Relaxed structures: SnPbSi6

Biaxial strain was applied to SnPbSi6 in the (0001) plane. Positive strain is tensile. Indices refer to the conventional cell of the ordered crystal (R3m). On the cubic axes of the simpler crystal in which Si and Sn aren't told apart, (0001) is of the type {111}. The atoms and the rest of the lattice relaxed, so that the only stress is the imposed one.

SnPbSi6 (R3m), -0.5% biaxial strain in the (0001) plane, relaxed in PBE (Quantum ESPRESSO):
{"group": "R3m", "cell": {"a": 8.177, "c": 9.978}, "sites": [["Pb", "3a", 0, 0, 0.9891], ["Si", "9b", 0.0197, 0.5098, 0.2454], ["Si", "9b", 0.1747, 0.3494, 0.3363], ["Sn", "3a", 0, 0, 0.2657]]}

SnPbSi6 (R3m), -1% biaxial strain in the (0001) plane, relaxed in PBE (Quantum ESPRESSO):
{"group": "R3m", "cell": {"a": 8.136, "c": 10.004}, "sites": [["Pb", "3a", 0, 0, 0.0104], ["Si", "9b", 0.0163, 0.5081, 0.9968], ["Si", "9b", 0.1765, 0.3531, 0.0882], ["Sn", "3a", 0, 0, 0.7347]]}

SnPbSi6 (R3m), -1.5% biaxial strain in the (0001) plane, relaxed in PBE (Quantum ESPRESSO):
{"group": "R3m", "cell": {"a": 8.095, "c": 10.03}, "sites": [["Pb", "3a", 0, 0, 0.01], ["Si", "9b", 0.0165, 0.5082, 0.9964], ["Si", "9b", 0.1766, 0.3532, 0.0885], ["Sn", "3a", 0, 0, 0.7352]]}

SnPbSi6 (R3m), -1.5% biaxial strain in the (0001) plane, other dimensions held, relaxed in PBE (Quantum ESPRESSO):
{"group": "R3m", "cell": {"a": 8.095, "c": 9.954}, "sites": [["Pb", "3a", 0, 0, 0.0104], ["Si", "9b", 0.0165, 0.5082, 0.9967], ["Si", "9b", 0.1766, 0.3532, 0.0883], ["Sn", "3a", 0, 0, 0.7345]]}
